Relaxed structures: BeCdSe2

Films of BeCdSe2 were cut with (010) or (100) faces. Each has the bulk's composition, and bare surfaces. Indices refer to the conventional cell of the ordered crystal (Pna21). The in-plane lattice was held at the bulk's, and all atoms relaxed.

The (010) surface of BeCdSe2 (Pna21), 11.9 Å film, relaxed in HSE06:
24
Lattice="6.5174 0 0 0 6.7822 0 0 0 23.3703" pbc="T T F"
Se 5.948 0.682 6.335
Se 2.174 3.109 6.784
Cd 3.501 0.928 7.079
Be 0.15 2.501 7.176
Se 5.438 3.759 8.451
Be 3.148 3.84 8.633
Cd 6.494 6.19 8.569
Se 2.6 6.027 8.911
Se 2.575 2.631 10.458
Be 3.206 0.463 10.705
Cd 6.453 2.798 10.726
Se 5.459 0.352 10.857
Se 2.2 6.43 12.514
Cd 3.194 3.984 12.645
Be 6.465 6.319 12.665
Se 5.834 4.151 12.912
Se 5.859 0.755 14.459
Be 6.407 2.942 14.737
Cd 3.236 0.593 14.801
Se 2.179 3.023 14.919
Be 3.409 4.281 16.194
Cd 0.242 5.854 16.291
Se 5.433 3.673 16.586
Se 2.689 6.101 17.036

The (010) surface of BeCdSe2 (Pna21), 11.9 Å film, relaxed in PBEsol:
24
Lattice="6.4732 0 0 0 6.7344 0 0 0 23.3703" pbc="T T F"
Se 5.908 0.658 6.362
Se 2.165 3.093 6.806
Cd 3.496 0.938 7.156
Be 0.156 2.467 7.225
Se 5.399 3.742 8.475
Cd 6.446 6.159 8.597
Be 3.127 3.812 8.657
Se 2.573 5.982 8.937
Se 2.55 2.614 10.471
Be 3.18 0.462 10.715
Cd 6.406 2.787 10.727
Se 5.419 0.358 10.858
Se 2.183 6.377 12.512
Cd 3.17 3.948 12.643
Be 6.417 6.272 12.655
Se 5.787 4.121 12.899
Se 5.809 0.752 14.433
Be 6.363 2.922 14.713
Cd 3.209 0.576 14.774
Se 2.162 2.992 14.895
Be 3.393 4.268 16.146
Cd 0.259 5.796 16.215
Se 5.402 3.642 16.564
Se 2.672 6.076 17.008

The (010) surface of BeCdSe2 (Pna21), 11.9 Å film, relaxed in r2SCAN:
24
Lattice="6.5229 0 0 0 6.7865 0 0 0 23.3703" pbc="T T F"
Se 5.954 0.673 6.328
Se 2.179 3.112 6.774
Cd 3.511 0.932 7.09
Be 0.155 2.498 7.166
Se 5.444 3.759 8.443
Be 3.149 3.846 8.627
Cd 6.496 6.193 8.568
Se 2.597 6.032 8.911
Se 2.573 2.635 10.458
Be 3.208 0.464 10.707
Cd 6.456 2.806 10.723
Se 5.464 0.356 10.853
Se 2.203 6.431 12.517
Cd 3.194 3.981 12.647
Be 6.469 6.323 12.663
Se 5.835 4.151 12.913
Se 5.858 0.754 14.459
Be 6.41 2.941 14.743
Cd 3.235 0.593 14.802
Se 2.182 3.027 14.928
Be 3.416 4.289 16.205
Cd 0.249 5.854 16.28
Se 5.44 3.675 16.596
Se 2.693 6.113 17.042
